Relaxed structures: Mg4PdBi

One point defect at a time was put into Mg4PdBi: Mg vacancy (4-fold site); Bi-on-Mg antisite (4-fold site); Bi vacancy. The perfect cell has 24 atoms. Its lattice was held, and the atoms relaxed.

Mg4PdBi (C2/c), relaxed in PBEsol:
{"group": "C2/c", "cell": {"a": 8.148, "b": 12.563, "c": 5.563, "beta": 108.92}, "sites": [["Bi", "4e", 0, 0.3702, 0.25], ["Mg", "8f", 0.105, 0.1694, 0.5546], ["Mg", "8f", 0.2241, 0.4197, 0.8678], ["Pd", "4e", 0, 0.0015, 0.75]]}

A neutral Mg vacancy (4-fold site) in Mg4PdBi (C2/c), 24-atom cell, relaxed in r2SCAN (doubtful: the result may have an error that comes from the set-up or the analysis):
23
Lattice="-8.0775 0 -0.1509 2.2803 -6.3412 5.4065 2.2803 6.3412 5.4065" pbc="T T T"
Pd -0.431 0.031 1.334
Bi -4.541 -1.69 1.478
Mg -2.934 0.985 2.016
Mg -1.707 -2.018 2.395
Mg -0.106 2.155 2.943
Mg 1.144 -0.828 3.379
Pd -1.308 0.081 4.034
Bi -5.344 1.761 4.116
Mg -3.78 -0.874 4.618
Mg 0.26 5.456 4.751
Mg 1.442 -4.321 5.055
Mg -2.467 2.142 5.252
Mg -1.038 -2.196 5.526
Mg -4.982 4.311 5.561
Mg -3.722 -5.419 5.857
Mg 0.266 0.884 6.1
Bi 1.87 -1.775 6.539
Pd -2.208 -0.133 6.68
Mg -4.635 0.877 7.274
Mg -3.388 -2.213 7.706
Mg -0.576 -0.992 8.659
Bi 0.923 1.675 9.096
Pd -3.055 -0.044 9.272

A neutral Mg vacancy (4-fold site) in Mg4PdBi (C2/c), 24-atom cell, relaxed in PBEsol (doubtful: the result may have an error that comes from the set-up or the analysis):
23
Lattice="-8.1478 0 -0.0523 2.2366 -6.2817 5.2767 2.2366 6.2817 5.2767" pbc="T T T"
Pd -0.463 0.005 1.303
Bi -4.623 -1.694 1.481
Mg -2.958 0.981 1.912
Mg -1.737 -2.088 2.328
Mg -0.171 2.15 2.902
Mg 1.073 -0.942 3.342
Pd -1.374 0.052 3.949
Bi -5.454 1.658 3.966
Mg -3.836 -0.938 4.549
Mg 0.238 5.359 4.554
Mg 1.472 -4.198 4.929
Mg -2.563 2.139 5.057
Mg -1.071 -2.144 5.499
Mg -5.159 4.182 5.523
Mg -3.866 -5.354 5.883
Mg 0.159 0.99 6.015
Bi 1.834 -1.642 6.489
Pd -2.289 -0.081 6.585
Mg -4.678 1.061 7.172
Mg -3.498 -2.172 7.569
Mg -0.722 -1.043 8.591
Pd -3.186 -0.023 9.146
Bi 0.78 1.617 9.102

A neutral Bi-on-Mg antisite (4-fold site) in Mg4PdBi (C2/c), 24-atom cell, relaxed in r2SCAN (doubtful: the result may have an error that comes from the set-up or the analysis):
24
Lattice="-8.0775 0 -0.1509 2.2803 -6.3412 5.4065 2.2803 6.3412 5.4065" pbc="T T T"
Pd -0.436 -0.09 1.366
Mg -2.895 0.905 2.015
Mg -1.824 -2.107 2.397
Mg -0.053 2.019 2.982
Mg 1.119 -1.171 3.341
Bi -5.287 1.601 3.906
Pd -1.305 -0.027 4.035
Mg 0.319 5.416 4.656
Mg -3.756 -0.983 4.767
Mg -2.479 2.087 5.106
Mg 1.471 -4.27 5.229
Mg -5.155 4.102 5.533
Mg -0.994 -2.152 5.636
Mg -3.781 -5.173 5.938
Mg 0.335 0.89 6.009
Bi -2.296 4.915 6.1
Pd -2.162 -0.01 6.733
Bi 1.844 -1.769 6.863
Mg -4.629 0.91 7.301
Mg -3.342 -2.166 7.746
Bi -2.214 2.587 8.416
Mg -0.533 -0.829 8.634
Bi 1.152 1.709 9.257
Pd -3.019 -0.054 9.385

A neutral Bi-on-Mg antisite (4-fold site) in Mg4PdBi (C2/c), 24-atom cell, relaxed in PBEsol (doubtful: the result may have an error that comes from the set-up or the analysis):
24
Lattice="-8.1478 0 -0.0523 2.2366 -6.2817 5.2767 2.2366 6.2817 5.2767" pbc="T T T"
Pd -0.44 -0.063 1.345
Mg -2.901 0.991 1.947
Mg -1.784 -2.113 2.339
Mg -0.12 2.08 2.957
Mg 1.077 -1.108 3.348
Bi -5.393 1.572 3.867
Pd -1.367 -0.004 3.966
Mg 0.286 5.246 4.544
Mg -3.822 -0.99 4.615
Mg -2.578 2.113 4.971
Mg 1.451 -4.199 5.058
Mg -5.219 4.053 5.546
Mg -1.089 -2.14 5.552
Mg -3.917 -5.159 5.948
Mg 0.191 1.005 5.975
Bi -2.329 4.866 6.129
Bi 1.767 -1.677 6.642
Pd -2.29 0 6.615
Mg -4.78 0.947 7.17
Mg -3.502 -2.152 7.587
Bi -2.21 2.445 8.269
Mg -0.71 -0.978 8.505
Bi 1.007 1.612 9.15
Pd -3.185 -0.067 9.242

A neutral Bi vacancy in Mg4PdBi (C2/c), 24-atom cell, relaxed in r2SCAN:
23
Lattice="-8.0775 0 -0.1509 2.2803 -6.3412 5.4065 2.2803 6.3412 5.4065" pbc="T T T"
Pd -0.404 -0.021 1.361
Bi -4.48 -1.572 1.606
Mg -2.876 1.087 1.956
Mg -1.588 -2.148 2.422
Mg -0.087 2.233 2.944
Mg 1.124 -0.843 3.409
Pd -1.319 0.101 3.998
Mg -3.762 -0.843 4.588
Mg 0.291 5.198 4.751
Mg 1.499 -4.308 5.121
Mg -2.55 2.233 5.053
Mg -1.05 -2.148 5.575
Mg -5.047 4.097 5.55
Mg -3.78 -5.353 5.973
Mg 0.239 1.087 6.041
Bi 1.842 -1.572 6.391
Pd -2.234 -0.021 6.635
Mg -4.654 0.988 7.279
Mg -3.388 -2.245 7.702
Mg -1.856 2.034 8.283
Mg -0.648 -1.144 8.653
Pd -3.077 -0.067 9.329
Bi 0.961 1.581 9.405

A neutral Bi vacancy in Mg4PdBi (C2/c), 24-atom cell, relaxed in PBEsol:
23
Lattice="-8.1478 0 -0.0523 2.2366 -6.2817 5.2767 2.2366 6.2817 5.2767" pbc="T T T"
Pd -0.422 -0.024 1.328
Bi -4.561 -1.543 1.495
Mg -2.888 1.081 1.903
Mg -1.658 -2.129 2.354
Mg -0.071 2.171 2.94
Mg 1.091 -0.921 3.356
Pd -1.378 0.073 3.938
Mg -3.847 -0.921 4.52
Mg 0.255 5.188 4.573
Mg -2.685 2.171 4.936
Mg 1.475 -4.204 4.977
Mg -1.098 -2.129 5.521
Mg -5.203 4.015 5.509
Mg -3.903 -5.246 5.941
Mg 0.132 1.081 5.973
Bi 1.805 -1.543 6.381
Pd -2.334 -0.024 6.548
Mg -4.764 1.036 7.159
Mg -3.464 -2.267 7.591
Mg -1.994 2.077 8.176
Mg -0.774 -1.094 8.58
Pd -3.215 -0.05 9.188
Bi 0.859 1.568 9.215
